Relaxed structures: TiTe2

Sheets with different numbers of (0001) layers were taken from layered TiTe2, stacked as in the bulk. Each sheet stands free in vacuum, and its atoms and in-plane lattice relaxed.

TiTe2 (P-3m1), relaxed in LDA (SIESTA):
{"group": "P-3m1", "cell": {"a": 3.697, "c": 6.392}, "sites": [["Te", "2d", "1/3", "2/3", 0.2684], ["Ti", "1a", 0, 0, 0]]}

A sheet of TiTe2 (P-3m1), 1 layer, relaxed in r2SCAN+D3(BJ) (VASP):
3
Lattice="3.7624 0 0 -1.8812 3.2583 0 0 0 16.444" pbc="T T F"
Te 1.881 1.086 6.505
Ti 0 0 8.222
Te 0 2.172 9.939

A sheet of TiTe2 (P-3m1), 1 layer, relaxed in rev-vdW-DF2 (Quantum ESPRESSO):
3
Lattice="3.7328 0 0 -1.8664 3.2327 0 0 0 16.444" pbc="T T F"
Te 1.866 1.078 6.481
Ti 0 0 8.222
Te 0 2.155 9.963

A sheet of TiTe2 (P-3m1), 1 layer, relaxed in LDA (SIESTA):
3
Lattice="3.6658 0 0 -1.8329 3.1746 0 0 0 16.444" pbc="T T F"
Te 1.833 1.058 6.48
Ti 0 0 8.222
Te 0 2.116 9.964

A sheet of TiTe2 (P-3m1), 2 layers, relaxed in r2SCAN+D3(BJ) (VASP):
6
Lattice="3.7636 0 0 -1.8818 3.2593 0 0 0 22.9605" pbc="T T F"
Te 1.882 1.086 6.429
Ti 0 0 8.151
Te 0 2.173 9.853
Te 1.882 1.086 13.108
Ti 0 0 14.809
Te 0 2.173 16.532

A sheet of TiTe2 (P-3m1), 2 layers, relaxed in rev-vdW-DF2 (Quantum ESPRESSO):
6
Lattice="3.742 0 0 -1.871 3.2407 0 0 0 22.9605" pbc="T T F"
Te 1.871 1.08 6.438
Ti 0 0 8.184
Te 0 2.16 9.907
Te 1.871 1.08 13.053
Ti 0 0 14.776
Te 0 2.16 16.522

A sheet of TiTe2 (P-3m1), 2 layers, relaxed in LDA (SIESTA):
6
Lattice="3.6779 0 0 -1.8389 3.1851 0 0 0 22.9605" pbc="T T F"
Te 1.839 1.062 6.519
Ti 0 0 8.264
Te 0 2.123 9.983
Te 1.839 1.062 12.978
Ti 0 0 14.697
Te 0 2.123 16.441

A sheet of TiTe2 (P-3m1), 3 layers, relaxed in r2SCAN+D3(BJ) (VASP):
9
Lattice="3.7649 0 0 -1.8824 3.2605 0 0 0 29.477" pbc="T T F"
Te 1.882 1.087 6.365
Ti 0 0 8.088
Te 0 2.174 9.788
Te 1.882 1.087 13.033
Ti 0 0 14.739
Te 0 2.174 16.444
Te 1.882 1.087 19.689
Ti 0 0 21.389
Te 0 2.174 23.112

A sheet of TiTe2 (P-3m1), 3 layers, relaxed in rev-vdW-DF2 (Quantum ESPRESSO):
9
Lattice="3.7448 0 0 -1.8724 3.2431 0 0 0 29.477" pbc="T T F"
Te 1.872 1.081 6.394
Ti 0 0 8.141
Te 0 2.162 9.862
Te 1.872 1.081 13.009
Ti 0 0 14.739
Te 0 2.162 16.468
Te 1.872 1.081 19.615
Ti 0 0 21.336
Te 0 2.162 23.083

A sheet of TiTe2 (P-3m1), 3 layers, relaxed in LDA (SIESTA):
9
Lattice="3.6815 0 0 -1.8408 3.1883 0 0 0 29.477" pbc="T T F"
Te 1.841 1.063 6.558
Ti 0 0 8.302
Te 0 2.126 10.02
Te 1.841 1.063 13.013
Ti 0 0 14.739
Te 0 2.126 16.464
Te 1.841 1.063 19.457
Ti 0 0 21.175
Te 0 2.126 22.919

A sheet of TiTe2 (P-3m1), 5 layers, relaxed in r2SCAN+D3(BJ) (VASP):
15
Lattice="3.7699 0 0 -1.8849 3.2648 0 0 0 42.51" pbc="T T F"
Te 1.885 1.088 6.323
Ti 0 0 8.044
Te 0 2.177 9.741
Te 1.885 1.088 12.967
Ti 0 0 14.669
Te 0 2.177 16.369
Te 1.885 1.088 19.555
Ti 0 0 21.255
Te 0 2.177 22.955
Te 1.885 1.088 26.141
Ti 0 0 27.841
Te 0 2.177 29.543
Te 1.885 1.088 32.769
Ti 0 0 34.466
Te 0 2.177 36.187

A sheet of TiTe2 (P-3m1), 5 layers, relaxed in rev-vdW-DF2 (Quantum ESPRESSO):
15
Lattice="3.754 0 0 -1.877 3.2511 0 0 0 42.51" pbc="T T F"
Te 1.877 1.084 6.408
Ti 0 0 8.147
Te 0 2.167 9.866
Te 1.877 1.084 12.989
Ti 0 0 14.71
Te 0 2.167 16.435
Te 1.877 1.084 19.533
Ti 0 0 21.255
Te 0 2.167 22.977
Te 1.877 1.084 26.075
Ti 0 0 27.8
Te 0 2.167 29.521
Te 1.877 1.084 32.644
Ti 0 0 34.363
Te 0 2.167 36.102

A sheet of TiTe2 (P-3m1), 5 layers, relaxed in LDA (SIESTA):
15
Lattice="3.6915 0 0 -1.8457 3.1969 0 0 0 42.51" pbc="T T F"
Te 1.846 1.066 6.716
Ti 0 0 8.449
Te 0 2.131 10.165
Te 1.846 1.066 13.14
Ti 0 0 14.856
Te 0 2.131 16.578
Te 1.846 1.066 19.537
Ti 0 0 21.255
Te 0 2.131 22.973
Te 1.846 1.066 25.932
Ti 0 0 27.654
Te 0 2.131 29.37
Te 1.846 1.066 32.345
Ti 0 0 34.061
Te 0 2.131 35.794
